Relaxed structures: Mn2CoAl

In Mn2CoAl, one Mn atom in 16 (next to 4 Co and 4 Mn) was replaced by Na, Zr or Hf. All runs used one cell of 32 atoms, in which the atoms and the lattice relaxed.

Na substituting for Mn (next to 4 Co and 4 Mn) in Mn2CoAl (F-43m), 1 in 16, spin-polarized, relaxed in r2SCAN:
{"group": "F-43m", "cell": {"a": 11.847}, "sites": [["Al", "4a", 0, 0, 0], ["Al", "4b", 0, 0, 0.5], ["Al", "24g", 0.0044, 0.25, 0.25], ["Co", "16e", 0.12, 0.12, 0.88], ["Co", "16e", 0.1245, 0.1245, 0.3755], ["Mn", "4c", 0.25, 0.25, 0.25], ["Mn", "16e", 0.1226, 0.1226, 0.1226], ["Mn", "16e", 0.1261, 0.1261, 0.6261], ["Mn", "24f", 0, 0, 0.2519], ["Na", "4d", 0.25, 0.25, 0.75]]}

Na substituting for Mn (next to 4 Co and 4 Mn) in Mn2CoAl (F-43m), 1 in 16, spin-polarized, relaxed in PBEsol (doubtful):
{"group": "F-43m", "cell": {"a": 11.421}, "sites": [["Al", "4a", 0, 0, 0], ["Al", "4b", 0, 0, 0.5], ["Al", "24g", 0.0002, 0.25, 0.75], ["Co", "16e", 0.1206, 0.1206, 0.8794], ["Co", "16e", 0.1241, 0.1241, 0.3759], ["Mn", "4c", 0.25, 0.25, 0.25], ["Mn", "16e", 0.122, 0.122, 0.622], ["Mn", "16e", 0.1254, 0.1254, 0.1254], ["Mn", "24f", 0, 0, 0.2467], ["Na", "4d", 0.25, 0.25, 0.75]]}

Zr substituting for Mn (next to 4 Co and 4 Mn) in Mn2CoAl (F-43m), 1 in 16, spin-polarized, relaxed in r2SCAN:
{"group": "F-43m", "cell": {"a": 11.917}, "sites": [["Al", "4a", 0, 0, 0], ["Al", "4b", 0, 0, 0.5], ["Al", "24g", 0.0029, 0.25, 0.25], ["Co", "16e", 0.1235, 0.1235, 0.8765], ["Co", "16e", 0.1243, 0.1243, 0.3757], ["Mn", "4c", 0.25, 0.25, 0.25], ["Mn", "16e", 0.1215, 0.1215, 0.6215], ["Mn", "16e", 0.1249, 0.1249, 0.1249], ["Mn", "24f", 0, 0, 0.2485], ["Zr", "4d", 0.25, 0.25, 0.75]]}

Zr substituting for Mn (next to 4 Co and 4 Mn) in Mn2CoAl (F-43m), 1 in 16, spin-polarized, relaxed in PBEsol (doubtful):
{"group": "F-43m", "cell": {"a": 11.398}, "sites": [["Al", "4a", 0, 0, 0], ["Al", "4b", 0, 0, 0.5], ["Al", "24g", 0.0024, 0.25, 0.25], ["Co", "16e", 0.1222, 0.1222, 0.8778], ["Co", "16e", 0.1252, 0.1252, 0.3748], ["Mn", "4c", 0.25, 0.25, 0.25], ["Mn", "16e", 0.1195, 0.1195, 0.6195], ["Mn", "16e", 0.1246, 0.1246, 0.1246], ["Mn", "24f", 0, 0, 0.2512], ["Zr", "4d", 0.25, 0.25, 0.75]]}

Hf substituting for Mn (next to 4 Co and 4 Mn) in Mn2CoAl (F-43m), 1 in 16, spin-polarized, relaxed in r2SCAN:
{"group": "F-43m", "cell": {"a": 11.907}, "sites": [["Al", "4a", 0, 0, 0], ["Al", "4b", 0, 0, 0.5], ["Al", "24g", 0.0021, 0.25, 0.25], ["Co", "16e", 0.124, 0.124, 0.876], ["Co", "16e", 0.1243, 0.1243, 0.3757], ["Hf", "4d", 0.25, 0.25, 0.75], ["Mn", "4c", 0.25, 0.25, 0.25], ["Mn", "16e", 0.1216, 0.1216, 0.6216], ["Mn", "16e", 0.1251, 0.1251, 0.1251], ["Mn", "24f", 0, 0, 0.2483]]}

Hf substituting for Mn (next to 4 Co and 4 Mn) in Mn2CoAl (F-43m), 1 in 16, spin-polarized, relaxed in PBEsol (doubtful):
{"group": "F-43m", "cell": {"a": 11.389}, "sites": [["Al", "4a", 0, 0, 0], ["Al", "4b", 0, 0, 0.5], ["Al", "24g", 0.0019, 0.25, 0.25], ["Co", "16e", 0.1224, 0.1224, 0.8776], ["Co", "16e", 0.1252, 0.1252, 0.3748], ["Hf", "4d", 0.25, 0.25, 0.75], ["Mn", "4c", 0.25, 0.25, 0.25], ["Mn", "16e", 0.1197, 0.1197, 0.6197], ["Mn", "16e", 0.1246, 0.1246, 0.1246], ["Mn", "24f", 0, 0, 0.2512]]}
